Relaxed structures: CaF2

In CaF2, a fraction x of the F atoms was replaced by Cl. Every composition used one cell of 12 atoms with 8 of these sites, and the atoms and the lattice relaxed.

CaF2 (Fm-3m), relaxed in WC (GPAW):
{"group": "Fm-3m", "cell": {"a": 5.413}, "sites": [["Ca", "4a", 0, 0, 0], ["F", "8c", 0.25, 0.25, 0.25]]}

Ca4ClF7 (P-43m), unstable to distortion according to a learned potential, relaxed in PBEsol (VASP):
{"group": "P-43m", "cell": {"a": 5.615}, "sites": [["Ca", "4e", 0.2368, 0.2368, 0.7632], ["Cl", "1b", 0.5, 0.5, 0.5], ["F", "1a", 0, 0, 0], ["F", "3c", 0, 0.5, 0.5], ["F", "3d", 0, 0, 0.5]]}

Ca4Cl5F3 (P-43m), unstable to distortion according to a learned potential, relaxed in WC (GPAW):
{"group": "P-43m", "cell": {"a": 6.269}, "sites": [["Ca", "4e", 0.2568, 0.2568, 0.7432], ["Cl", "1a", 0, 0, 0], ["Cl", "1b", 0.5, 0.5, 0.5], ["Cl", "3d", 0, 0, 0.5], ["F", "3c", 0, 0.5, 0.5]]}

Ca4Cl5F3 (P-43m), unstable to distortion according to a learned potential, relaxed in LDA (SIESTA):
{"group": "P-43m", "cell": {"a": 6.167}, "sites": [["Ca", "4e", 0.2575, 0.2575, 0.7425], ["Cl", "1a", 0, 0, 0], ["Cl", "1b", 0.5, 0.5, 0.5], ["Cl", "3d", 0, 0, 0.5], ["F", "3c", 0, 0.5, 0.5]]}

CaCl2 (Fm-3m), relaxed in WC (GPAW):
{"group": "Fm-3m", "cell": {"a": 6.633}, "sites": [["Ca", "4a", 0, 0, 0], ["Cl", "8c", 0.25, 0.25, 0.25]]}
